Crystal record: Na4GaCl5 (C2/m)

Na4GaCl5 was derived from Na4GaI5 (C2/m) by replacing I by Cl.

Method
HSE06: hybrid DFT (VASP), gave the structure
G0W0@r2SCAN: many-body GW (VASP), at the HSE06 geometry
r2SCAN: meta-GGA DFT (VASP), relaxed for itself
PET-OMat-S: machine-learned potential, relaxed for itself

Computing times, on virtual CPUs of a shared Intel Xeon server
Method | k-points | One run
HSE06 (VASP) | 3×3×3 | 4.4 min on 8 CPUs
r2SCAN (VASP) | 6×6×6 | 4.6 min on 2 CPUs
OFR2 (VASP) | 6×6×6 | 2.8 min on 2 CPUs
G0W0@r2SCAN (VASP) | 4×4×4 | 31 min on 16 CPUs
PET-OMat-S | n/a | under 1 s on 1 CPU
One run is the wall time to compute the 10-atom cell from scratch, at fixed geometry with those k-points, plus any analysis of its bands, orbitals and charges, which differs between methods. Semilocal runs correct the energies, forces and stresses of HSE06 (VASP) for a coarse k-mesh, and a single run's time leaves them out.

The G0W0@r2SCAN gap is rough, as its basis and k-mesh aren't fully converged. The HSE06 k-mesh is coarse, which can put its gap about 0.1 eV off.

Properties
Property | Method and value
Band gap (eV) | HSE06 gives 4.68, G0W0@r2SCAN gives 5.89, r2SCAN gives 4.00
Formation energy (eV/atom) | HSE06 gives −1.662, r2SCAN gives −1.799, PET-OMat-S gives −1.722
Volume per atom (Å³) | HSE06 gives 23.76, r2SCAN gives 22.99, PET-OMat-S gives 24.28
Bulk modulus (GPa) | PET-OMat-S gives 22
Harmonic-mean electron mass (m_e) | r2SCAN gives 1.452
Harmonic-mean hole mass (m_e) | r2SCAN gives 2.26

In HSE06 the gap is indirect.

Stability
At 0 K, PET-OMat-S finds no imaginary vibration in a supercell of 80 atoms.

Structure
data_Na4GaCl5
_symmetry_space_group_name_H-M 'C2/m'
_symmetry_Int_Tables_number 12
_cell_length_a 13.522
_cell_length_b 4.041
_cell_length_c 10.01
_cell_angle_alpha 90
_cell_angle_beta 119.67
_cell_angle_gamma 90
loop_
_atom_site_label
_atom_site_fract_x
_atom_site_fract_y
_atom_site_fract_z
Na1 0.2024 0 0.7944
Na2 0.5965 0 0.399
Ga1 0 0 0
Cl1 0 0 0.5
Cl2 0.2041 0 0.311
Cl3 0.3921 0 0.1091

Na has 6 Cl at 2.80 to 2.92 Å; Ga has 6 Cl at 2.97 to 3.00 Å.